Computed properties of PbCO4 (I41md)

This crystal was built from PbSiO4 (I41md; itself made from SiO2 by substitution) by replacing Si by C.

How was it computed?
We optimised the atoms and lattice with plane-wave PBE in VASP, keeping the symmetry. We then ran r2SCAN (VASP) on the result. For comparison we relaxed it with the machine-learned potential MACE-MPA-0.

Computing times, on virtual CPUs of a shared server
Method | k-points | One run
PBE (VASP) | 5×5×5 | 2.3 min on 1 CPU
r2SCAN (VASP) | 5×5×5 | 5.2 min on 1 CPU
MACE-MPA-0 | n/a | under 1 s on 1 CPU
One run is the wall time to compute the 12-atom cell from scratch, at fixed geometry with those k-points, plus any analysis of its bands, orbitals and charges, which differs between methods.

An atom moved by 1.3 Å as the cell relaxed, so its bonds may not be those that it was built with. The cell's proportions changed by 39% as it relaxed. Spin-orbit coupling is left out of the properties listed below, though the crystal holds Pb. The formation energy's elemental references include diamond-cubic C.

Where are the atoms?
The crystal is tetragonal, I41md (No. 109), with a = 6.749 Å, c = 8.587 Å. Its sites are O 8b (0, 0.174, 0.148), 8b (0.207, 0, 0.454); C 4a (0, 0, 0.152); Pb 4a (0, 0, 0.644). Pb has 4 O at 2.04 to 2.15 Å.

What does the calculation predict?
Method | Band gap (eV) | Formation energy (eV/atom) | Volume per atom (Å³)
PBE | 0.06 | −0.889 | 16.29
MACE-MPA-0 | n/a | −1.038 | 17.93
r2SCAN | 0.28 | n/a | n/a

The PBE gap is so narrow that the bands may be crossed or inverted. The hybrid HSE06@PBE in the program GPAW has no result, as it needs a gap in the underlying bands, and they have none.

What is known of its stability?
At 0 K, MACE-MPA-0 finds it unstable, with imaginary vibration at the zone centre (down to 80i cm⁻¹).